Magnetic moments of La8Rh2Co3 (Pm-3m)

The starting structure is that of Sr8Rh5 (Pm-3m), with the Rh on one of its sites replaced by Co, and Sr replaced by La.

Method
VASP relaxed the atoms and the lattice in PBE, with PBE PAW potentials (Co, Rh_pv, La), a 520 eV cutoff, Gaussian smearing of 0.1 eV and 4×4×4 k-points along the computed cell's own vectors. The spins are collinear and spin–orbit coupling is left out, so no moment has an orbital part. An atom's moment is the part within a sphere round it, so the atoms' moments needn't add up to the cell's.

Computing times, on virtual CPUs of a shared Intel Xeon server
Method | k-points | Work | Runs | Total CPU time
PBE (VASP) | 4×4×4 | 1 cell of 13 atoms, relaxed | 6 | 19 h
A total includes any relaxation, mostly from another method's geometry, and further runs for band edges, spin states, other properties or references, whose cells and meshes can differ.

A machine-learned potential finds that the relaxed structure, once disturbed, distorts and gains about 69 meV per atom or more. The PBE formation energy is against the pure elements, each relaxed by the same method, and has no fitted corrections. In a test on known compounds, such values lay typically 0.05 eV per atom from measured enthalpies, and over 0.18 in one case of ten. It doesn't show whether the crystal is stable against other compounds.

Results
Property | Method and value
Net spin moment of the 13-atom cell | PBE gives 0.00 μB
Formation energy | PBE gives −0.190 eV/atom
Volume | PBE gives 26.87 Å³ per atom

In PBE the state given has no atom with a moment of 0.1 μB or more, and no gap or one of under 0.1 eV. Its spins started with sizes of 2.5 μB on Co. The crystal was first relaxed from a start with parallel spins, and two other patterns of signs were then tried at that geometry. Both ended with much the same moments as the first. An order that wasn't tried may lie lower. The relaxation kept the symmetry of the atoms and their starting spins. Any distortions of under 0.02 Å were then averaged out.

Structure
The crystal is cubic (Pm-3m). Its 13-atom cell in JSON:
{"lattice_angstrom": [[7.0431, 0.0, 0.0], [0.0, 7.0431, 0.0], [0.0, 0.0, 7.0431]], "species": ["Co", "Co", "Co", "Rh", "Rh", "La", "La", "La", "La", "La", "La", "La", "La"], "fractional": [[0.5, 0.5, 0.0], [0.5, 0.0, 0.5], [0.0, 0.5, 0.5], [0.0, 0.0, 0.0], [0.5, 0.5, 0.5], [0.2536, 0.2536, 0.7464], [0.2536, 0.7464, 0.2536], [0.7464, 0.2536, 0.2536], [0.7464, 0.7464, 0.7464], [0.7464, 0.7464, 0.2536], [0.7464, 0.2536, 0.7464], [0.2536, 0.7464, 0.7464], [0.2536, 0.2536, 0.2536]]}

Spin moments in μB, in the same order of atoms:
PBE: 0.00 0.00 0.00 0.00 0.00 0.00 0.00 0.00 0.00 0.00 0.00 0.00 0.00